Relaxed structures: WMo3S8

In WMo3S8, every S atom was replaced by O, Se or Te. Each began in the structure of WMo3S8, and the atoms and the lattice relaxed within its symmetry.

WMo3O8 (P-6m2), relaxed in rev-vdW-DF2 (VASP):
{"group": "P-6m2", "cell": {"a": 2.821, "c": 19.988}, "sites": [["Mo", "1e", "2/3", "1/3", 0], ["Mo", "2h", "1/3", "2/3", 0.2495], ["O", "2h", "1/3", "2/3", 0.0612], ["O", "2h", "1/3", "2/3", 0.4379], ["O", "2i", "2/3", "1/3", 0.1883], ["O", "2i", "2/3", "1/3", 0.3107], ["W", "1f", "2/3", "1/3", 0.5]]}

WMo3Se8 (P-6m2), held on the lattice of WMo3S8, relaxed in rev-vdW-DF2 (VASP):
{"group": "P-6m2", "cell": {"a": 3.168, "c": 24.709}, "sites": [["Mo", "1e", "2/3", "1/3", 0], ["Mo", "2h", "1/3", "2/3", 0.2496], ["Se", "2h", "1/3", "2/3", 0.0691], ["Se", "2h", "1/3", "2/3", 0.4303], ["Se", "2i", "2/3", "1/3", 0.1805], ["Se", "2i", "2/3", "1/3", 0.3187], ["W", "1f", "2/3", "1/3", 0.5]]}
